Crystal record: TaSc2Ru3 (P4/mmm)

This crystal was derived from ZrTi2Ru3 (P4/mmm) by replacing Zr by Ta, then replacing Ti by Sc.

How was it computed?
The geometry is from r2SCAN (our DFT code, 500 eV cutoff) under symmetry constraints. Values from the hybrid HSE06 (our DFT code) and PBEsol (our DFT code) follow a separate relaxation.

Computing times, on virtual CPUs of a shared AMD EPYC server
Method | k-points | One run
r2SCAN (our DFT code) | 12×12×4 | 49 s on 1 CPU
r2SCAN (VASP) | 12×12×4 | not given
PBEsol (our DFT code) | 12×12×4 | 34 s on 1 CPU
SCAN (VASP) | 12×12×4 | not given
HSE06 (our DFT code) | 10×10×3 | 55 s on 4 CPUs
RPA@r2SCAN (VASP) | n/a | not given
PBEsol+DMFT (w2dynamics) | 14×14×4 | not given
One run is the wall time to compute the 6-atom cell from scratch, at fixed geometry with those k-points, plus any analysis of its bands, orbitals and charges, which differs between methods. The RPA's time for a cell covers about twenty starts of its program, on the primitive cell and several k-meshes, which count as one run. DMFT's k-points and times are for primitive cells, which can have fewer atoms, and one run covers its bands and all the iterations of its loop.

HSE06 tends to make a metal's bands too wide and its moments too large, so a GGA is often nearer to measurement. The density of states is a broadened average over interpolated bands, and can be 20% or more from the value at the Fermi level itself.

Where are the atoms?
{"space_group": "P4/mmm (No. 123)", "abc_angstrom": [3.17, 3.17, 9.628], "angles": [90, 90, 90], "sites": [["Sc", "2g", 0, 0, 0.3372], ["Ta", "1a", 0, 0, 0], ["Ru", "1d", 0.5, 0.5, 0.5], ["Ru", "2h", 0.5, 0.5, 0.1561]]}

What does the calculation predict?
Property | Method and value
Formation energy (eV/atom) | r2SCAN gives −0.679, HSE06 gives −0.837, PBEsol gives −0.585
Volume per atom (Å³) | r2SCAN gives 16.12, HSE06 gives 16.03, PBEsol gives 15.77
Bulk modulus (GPa) | HSE06 gives 192, PBEsol gives 189
Density of states at E_F (states/eV per atom) | r2SCAN gives 0.28, HSE06 gives 0.25, PBEsol gives 0.30
Shear modulus (GPa) | HSE06 gives 103, PBEsol gives 93
Debye temperature from elasticity (K) | HSE06 gives 425, PBEsol gives 402

It has no band gap in r2SCAN. It has none in HSE06 either. Dynamical mean-field theory (PBEsol+DMFT in w2dynamics; U = 4.7 eV and J = 0.62 eV on Ru d) describes the paramagnet at 600 K. Such results depend on U and J. The paramagnet is a Fermi liquid. It has a mass enhancement of 1.1 and no large unscreened d moment.

What is known of its stability?
At 0 K, r2SCAN finds no imaginary vibration at the zone centre. The RPA's numerical error is about 5 meV per atom in a crystal with a clear gap and 15 in one without, or at times three times that, so it doesn't resolve smaller differences. In RPA@r2SCAN (VASP), at the r2SCAN geometry, this crystal's formation energy from the elements is −0.626 eV/atom.